Trigonal Ta4Nb2Al7 from first principles

Ta4Nb2Al7 was derived from Ta6Al7 (R-3m) by replacing 33.3% of the Ta by Nb in an ordered pattern.

How was it computed?
r2SCAN: meta-GGA DFT (VASP), gave the structure
PBEsol: plane-wave DFT (GPAW), relaxed for itself
SevenNet-l3i5: machine-learned potential, relaxed for itself

Computing times, on virtual CPUs of a shared Intel Xeon server
Method | k-points | One run
r2SCAN (VASP) | 8×8×8 | not given
PBEsol (GPAW) | 8×8×8 | 3.4 min on 8 CPUs
SevenNet-l3i5 | n/a | under 1 s on 1 CPU
PBEsol+DMFT (w2dynamics) | 8×8×8 | not given
One run is the wall time to compute the 13-atom cell from scratch, at fixed geometry with those k-points, plus any analysis of its bands, orbitals and charges, which differs between methods. DMFT's k-points and times are for primitive cells, which can have fewer atoms, and one run covers its bands and all the iterations of its loop.

The density of states is a broadened average over interpolated bands, and can be 20% or more from the value at the Fermi level itself. The k-mesh alone can make changes of about 3% in the density of states, so its trend here is hardly resolved.

Where are the atoms?
Trigonal, R3m (No. 160, hexagonal axes), with a = 5.130 Å, c = 27.625 Å
Al 3a (0, 0, 0), 9b (0.3292, 0.1646, 0.2553), 9b (0.3376, 0.1688, 0.0782)
Nb 3a (0, 0, 0.8344), 3a (0, 0, 0.3520)
Ta 3a (0, 0, 0.1655), 3a (0, 0, 0.6476), 3a (0, 0, 0.5464), 3a (0, 0, 0.4538)

What does the calculation predict?
Property | Method and value
Formation energy (eV/atom) | r2SCAN gives −0.337, PBEsol gives −0.261, SevenNet-l3i5 gives −0.293
Volume per atom (Å³) | r2SCAN gives 16.14, PBEsol gives 16.00, SevenNet-l3i5 gives 16.50
Bulk modulus (GPa) | SevenNet-l3i5 gives 160
Density of states within 0.4 eV of E_F (states/eV per atom) | r2SCAN gives 0.57, PBEsol gives 0.59

It has no band gap in r2SCAN, and the states at the Fermi level are mainly Ta d and Nb d. Dynamical mean-field theory (PBEsol+DMFT in w2dynamics; U = 3 eV and J = 0.48 eV on Nb d) describes the paramagnet at 600 K. Such results depend on U and J. The paramagnet is a Fermi liquid. It has a mass enhancement of 1.0 and no large unscreened d moment.

What is known of its stability?
At 0 K, SevenNet-l3i5 finds no imaginary vibration in a supercell of 52 atoms.